Relaxed structures: Bi

Films of Bi with (0001) faces were cut to different thicknesses. Each has the bulk's composition, and bare surfaces. The in-plane lattice was held at the bulk's, and all atoms relaxed.

The (0001) surface of Bi (R-3m), 15.5 Å film, relaxed in r2SCAN+rVV10 (VASP):
8
Lattice="4.5295 0 0 -2.2648 3.9227 0 0 0 26.2789" pbc="T T F"
Bi 0 0 6.234
Bi 0 2.615 7.856
Bi 2.265 1.308 10.314
Bi 0 0 11.927
Bi 0 2.615 14.352
Bi 2.265 1.308 15.965
Bi 0 0 18.423
Bi 0 2.615 20.045
